Rh3Ni2Cu (P3m1)

Rh3Ni2Cu was modelled from Co3Ni2Cu (P3m1; itself made from Co by substitution) by replacing Co by Rh.

Method
VASP relaxed the cell in PBEsol, with PBE PAW potentials (Ni, Cu, Rh_pv), a 500 eV cutoff, Gaussian smearing of 0.1 eV. That geometry also served for MGGAC (VASP) and r2SCAN (VASP). A copy was also relaxed with the machine-learned potential PET-OMat-S.

Computing times, on virtual CPUs of a shared Intel Xeon server
Method | k-points | One run
PBEsol (VASP) | 19×19×4 | 2.3 min on 12 CPUs
MGGAC (VASP) | 19×19×4 | 15 min on 6 CPUs
r2SCAN (VASP) | 19×19×4 | 14 min on 6 CPUs
PET-OMat-S | n/a | under 1 s on 1 CPU
One run is the wall time to compute the 6-atom cell from scratch, at fixed geometry with those k-points, plus any analysis of its bands, orbitals and charges, which differs between methods.

MGGAC is a meta-GGA whose exchange comes from a model hole and depends on the kinetic energy density alone. The density of states is a broadened average over interpolated bands, and can be 20% or more from the value at the Fermi level itself. The spins were started parallel, and another order may lie lower.

Structure
The crystal is trigonal (P3m1). Its primitive cell in extended XYZ format, in Å:
6
Lattice="2.6229 0 0 -1.3115 2.2715 0 0 0 12.467" pbc="T T T"
Rh 1.311 0.757 5.159
Rh 0 0 7.339
Rh 0 0 11.458
Ni 1.311 0.757 1.032
Ni 1.311 0.757 9.402
Cu 0 0 3.011

Properties
Property | Method and value
Formation energy (eV/atom) | PBEsol gives 0.089, PET-OMat-S gives 0.082
Spin moment per atom (μB) | PBEsol gives 0.34, MGGAC gives 0.63, r2SCAN gives 0.57
Volume per atom (Å³) | PBEsol gives 12.38, PET-OMat-S gives 12.87
Bulk modulus (GPa) | PET-OMat-S gives 202
Density of states at E_F (states/eV per atom) | PBEsol gives 1.48, MGGAC gives 0.90, r2SCAN gives 1.18

It has no band gap in PBEsol, and the states at the Fermi level are mainly Rh d and Ni d.

Stability
At 0 K, PET-OMat-S finds no imaginary vibration at the zone centre. In PBEsol it is unstable against its elements.